Relaxed structures: In4Se3S

In In4Se3S, every In atom was replaced by Al or Ga. Each began in the structure of In4Se3S, and the atoms and the lattice relaxed within its symmetry.

In4Se3S (P-6m2), relaxed in PBE+D3(BJ) (VASP):
{"group": "P-6m2", "cell": {"a": 3.997, "c": 32.966}, "sites": [["In", "2h", "1/3", "2/3", 0.0425], ["In", "2h", "1/3", "2/3", 0.4577], ["In", "2i", "2/3", "1/3", 0.2037], ["In", "2i", "2/3", "1/3", 0.2884], ["S", "2i", "2/3", "1/3", 0.0764], ["Se", "2g", 0, 0, 0.1641], ["Se", "2g", 0, 0, 0.3281], ["Se", "2i", "2/3", "1/3", 0.418]]}
